Relaxed structures: GaAl3Sb2As2

One point defect at a time was put into GaAl3Sb2As2: Sb-on-Al antisite (site 2 of 2); As-on-Al antisite (site 2 of 2); Sb interstitial. The perfect cell has 32 atoms. Its lattice was held, and the atoms relaxed.

GaAl3Sb2As2 (Amm2), relaxed in PBEsol (VASP):
{"group": "Amm2", "cell": {"a": 4.187, "b": 8.367, "c": 11.831}, "sites": [["Al", "2a", 0, 0, 0.0105], ["Al", "4e", 0.5, 0.2487, 0.7403], ["As", "4d", 0, 0.2489, 0.6252], ["Ga", "2a", 0, 0, 0.5077], ["Sb", "2b", 0.5, 0, 0.3749], ["Sb", "2b", 0.5, 0, 0.876]]}

A neutral Sb-on-Al antisite (site 2 of 2) in GaAl3Sb2As2 (Amm2), 32-atom cell, relaxed in PBEsol (VASP):
32
Lattice="-8.3734 0 0 4.1867 -8.3667 0 0 0 11.8306" pbc="T T T"
Sb -2.093 -8.225 1.304
Sb 2.093 -4.264 1.379
Sb 2.093 -8.338 1.464
Sb -2.093 -4.193 1.477
Al -2.093 -2.076 3.013
Al -2.093 -6.284 3.077
Al 2.093 -6.269 3.092
Sb -6.28 -2.043 3.161
As -4.182 -6.297 4.434
As -0.004 -6.297 4.434
As -3.917 -2.101 4.597
As -0.269 -2.101 4.597
Al -4.135 -4.229 5.824
Al -0.052 -4.229 5.824
Ga 0.039 -8.347 5.863
Ga 4.148 -8.347 5.863
Sb -6.28 -4.165 7.337
Sb -6.28 -0.017 7.375
Sb 2.093 -8.335 7.457
Sb -2.093 -4.236 7.456
Al -2.093 -6.324 9.011
Al 2.093 -6.211 8.975
Al -6.28 -2.105 8.971
Al -2.093 -2.107 8.981
As -4.2 -6.266 10.322
As 0.013 -6.266 10.322
As -4.186 -2.103 10.329
As -0.001 -2.103 10.329
Al 0.051 -8.361 11.646
Al 4.136 -8.361 11.646
Ga -4.148 -4.185 11.696
Ga -0.039 -4.185 11.696

A neutral As-on-Al antisite (site 2 of 2) in GaAl3Sb2As2 (Amm2), 32-atom cell, relaxed in PBEsol (VASP):
32
Lattice="-8.3734 0 0 4.1867 -8.3667 0 0 0 11.8306" pbc="T T T"
Sb -2.093 -8.34 1.403
Sb 2.093 -4.191 1.424
Sb 2.093 -8.336 1.476
Sb -2.093 -4.202 1.483
Al -2.093 -2.078 3.045
Al -2.093 -6.306 3.085
Al 2.093 -6.25 3.092
As -6.28 -2.076 3.113
As -4.185 -6.284 4.441
As -0.002 -6.284 4.441
As -4.043 -2.09 4.502
As -0.144 -2.09 4.502
Ga 0.02 -8.363 5.832
Ga 4.167 -8.363 5.832
Al -4.159 -4.194 5.807
Al -0.028 -4.194 5.807
Sb 2.093 -8.353 7.416
Sb -6.28 -4.177 7.363
Sb -2.093 -4.208 7.42
Sb -6.28 -0.008 7.377
Al -2.093 -6.295 8.998
Al 2.093 -6.245 8.985
Al -6.28 -2.102 8.977
Al -2.093 -2.101 8.98
As -4.192 -6.27 10.342
As 0.005 -6.27 10.342
As -4.184 -2.099 10.337
As -0.003 -2.099 10.337
Ga -4.16 -4.178 11.714
Ga -0.026 -4.178 11.714
Al -4.158 -0.004 11.684
Al -0.029 -0.004 11.684

A neutral Sb interstitial in GaAl3Sb2As2 (Amm2), 32-atom cell, spin-polarized, relaxed in PBEsol (VASP):
33
Lattice="-8.3734 0 0 4.1867 -8.3667 0 0 0 11.8306" pbc="T T T"
Ga 0.038 -4.512 0.136
Al -3.973 -7.775 0.199
Sb -5.992 -0.05 1.431
Sb -6.185 -4.21 1.54
Sb 2.206 -8.349 1.645
Sb -2.109 -4.185 1.557
Al -2.108 -6.354 3.042
Al -6.256 -2.083 3.071
Al 2.045 -6.255 3.178
Al -2.002 -2.116 3.176
As -4.193 -6.432 4.37
As -0.069 -6.265 4.44
As -4.166 -2.111 4.42
As 0.089 -2.118 4.491
Al -4.227 -4.311 5.613
Ga -0.024 -8.364 5.783
Al 0.043 -4.214 5.818
Ga 0.016 -0.047 5.85
Sb -2.171 -4.343 7.186
Sb 2.173 -4.38 7.336
Sb -2.119 -0.045 7.343
Sb -2.089 -8.356 7.419
Al -2.411 -2.278 8.742
Al -6.249 -2.208 8.799
Al -1.942 -6.238 9.008
Al 2.288 -6.414 9.077
Sb -0.13 -2.814 10.005
As -4.326 -2.1 10.268
As 0.148 -6.383 10.361
As -3.985 -5.974 10.385
As -1.305 -0.572 10.597
Al -3.867 -0.118 11.603
Ga -4.134 -3.997 11.75
